Relaxed structures: WMoRh2

In WMoRh2, every Rh atom was replaced by Ru or Pt. Each began in the structure of WMoRh2, and the atoms and the lattice relaxed within its symmetry.

WMoRh2 (I4/mmm), relaxed in LDA (GPAW):
{"group": "I4/mmm", "cell": {"a": 3.822, "c": 7.712}, "sites": [["Mo", "2b", 0, 0, 0.5], ["Rh", "4d", 0, 0.5, 0.25], ["W", "2a", 0, 0, 0]]}

WMoRh2 (I4/mmm), relaxed in LAK (VASP):
{"group": "I4/mmm", "cell": {"a": 3.918, "c": 7.909}, "sites": [["Mo", "2b", 0, 0, 0.5], ["Rh", "4d", 0, 0.5, 0.25], ["W", "2a", 0, 0, 0]]}

WMoRh2 (I4/mmm), relaxed in rMS-RPBEl (VASP):
{"group": "I4/mmm", "cell": {"a": 3.863, "c": 7.79}, "sites": [["Mo", "2b", 0, 0, 0.5], ["Rh", "4d", 0, 0.5, 0.25], ["W", "2a", 0, 0, 0]]}

WMoRh2 (I4/mmm), relaxed in vdW-DF-cx (SIESTA):
{"group": "I4/mmm", "cell": {"a": 3.858, "c": 7.788}, "sites": [["Mo", "2b", 0, 0, 0.5], ["Rh", "4d", 0, 0.5, 0.25], ["W", "2a", 0, 0, 0]]}

WMoRu2 (I4/mmm), relaxed in PBEsol (our DFT code):
{"group": "I4/mmm", "cell": {"a": 3.896, "c": 7.611}, "sites": [["Mo", "2b", 0, 0, 0.5], ["Ru", "4d", 0, 0.5, 0.25], ["W", "2a", 0, 0, 0]]}

WMoRu2 (I4/mmm), relaxed in LDA (GPAW):
{"group": "I4/mmm", "cell": {"a": 3.865, "c": 7.561}, "sites": [["Mo", "2b", 0, 0, 0.5], ["Ru", "4d", 0, 0.5, 0.25], ["W", "2a", 0, 0, 0]]}

WMoRu2 (I4/mmm), relaxed in LAK (VASP):
{"group": "I4/mmm", "cell": {"a": 3.979, "c": 7.7}, "sites": [["Mo", "2b", 0, 0, 0.5], ["Ru", "4d", 0, 0.5, 0.25], ["W", "2a", 0, 0, 0]]}

WMoRu2 (I4/mmm), relaxed in rMS-RPBEl (VASP):
{"group": "I4/mmm", "cell": {"a": 3.915, "c": 7.632}, "sites": [["Mo", "2b", 0, 0, 0.5], ["Ru", "4d", 0, 0.5, 0.25], ["W", "2a", 0, 0, 0]]}

WMoRu2 (I4/mmm), relaxed in vdW-DF-cx (SIESTA):
{"group": "I4/mmm", "cell": {"a": 3.909, "c": 7.648}, "sites": [["Mo", "2b", 0, 0, 0.5], ["Ru", "4d", 0, 0.5, 0.25], ["W", "2a", 0, 0, 0]]}

WMoPt2 (I4/mmm), relaxed in PBEsol (our DFT code):
{"group": "I4/mmm", "cell": {"a": 3.824, "c": 8.199}, "sites": [["Mo", "2b", 0, 0, 0.5], ["Pt", "4d", 0, 0.5, 0.25], ["W", "2a", 0, 0, 0]]}

WMoPt2 (I4/mmm), relaxed in LDA (GPAW):
{"group": "I4/mmm", "cell": {"a": 3.797, "c": 8.142}, "sites": [["Mo", "2b", 0, 0, 0.5], ["Pt", "4d", 0, 0.5, 0.25], ["W", "2a", 0, 0, 0]]}

WMoPt2 (I4/mmm), relaxed in LAK (VASP):
{"group": "I4/mmm", "cell": {"a": 3.878, "c": 8.348}, "sites": [["Mo", "2b", 0, 0, 0.5], ["Pt", "4d", 0, 0.5, 0.25], ["W", "2a", 0, 0, 0]]}

WMoPt2 (I4/mmm), relaxed in rMS-RPBEl (VASP):
{"group": "I4/mmm", "cell": {"a": 3.827, "c": 8.221}, "sites": [["Mo", "2b", 0, 0, 0.5], ["Pt", "4d", 0, 0.5, 0.25], ["W", "2a", 0, 0, 0]]}

WMoPt2 (I4/mmm), relaxed in vdW-DF-cx (SIESTA):
{"group": "I4/mmm", "cell": {"a": 3.836, "c": 8.215}, "sites": [["Mo", "2b", 0, 0, 0.5], ["Pt", "4d", 0, 0.5, 0.25], ["W", "2a", 0, 0, 0]]}

WMoPt2 (I4/mmm), held on the lattice of WMoRh2, relaxed in r2SCAN (our DFT code):
{"group": "I4/mmm", "cell": {"a": 3.864, "c": 7.798}, "sites": [["Mo", "2b", 0, 0, 0.5], ["Pt", "4d", 0, 0.5, 0.25], ["W", "2a", 0, 0, 0]]}

WMoPt2 (I4/mmm), held on the lattice of WMoRh2, relaxed in PBEsol (our DFT code):
{"group": "I4/mmm", "cell": {"a": 3.846, "c": 7.758}, "sites": [["Mo", "2b", 0, 0, 0.5], ["Pt", "4d", 0, 0.5, 0.25], ["W", "2a", 0, 0, 0]]}

WMoPt2 (I4/mmm), held on the lattice of WMoRh2, relaxed in LDA (GPAW):
{"group": "I4/mmm", "cell": {"a": 3.822, "c": 7.712}, "sites": [["Mo", "2b", 0, 0, 0.5], ["Pt", "4d", 0, 0.5, 0.25], ["W", "2a", 0, 0, 0]]}

WMoPt2 (I4/mmm), held on the lattice of WMoRh2, relaxed in LAK (VASP):
{"group": "I4/mmm", "cell": {"a": 3.918, "c": 7.909}, "sites": [["Mo", "2b", 0, 0, 0.5], ["Pt", "4d", 0, 0.5, 0.25], ["W", "2a", 0, 0, 0]]}

WMoPt2 (I4/mmm), held on the lattice of WMoRh2, relaxed in rMS-RPBEl (VASP):
{"group": "I4/mmm", "cell": {"a": 3.863, "c": 7.79}, "sites": [["Mo", "2b", 0, 0, 0.5], ["Pt", "4d", 0, 0.5, 0.25], ["W", "2a", 0, 0, 0]]}

WMoPt2 (I4/mmm), held on the lattice of WMoRh2, relaxed in vdW-DF-cx (SIESTA):
{"group": "I4/mmm", "cell": {"a": 3.858, "c": 7.788}, "sites": [["Mo", "2b", 0, 0, 0.5], ["Pt", "4d", 0, 0.5, 0.25], ["W", "2a", 0, 0, 0]]}
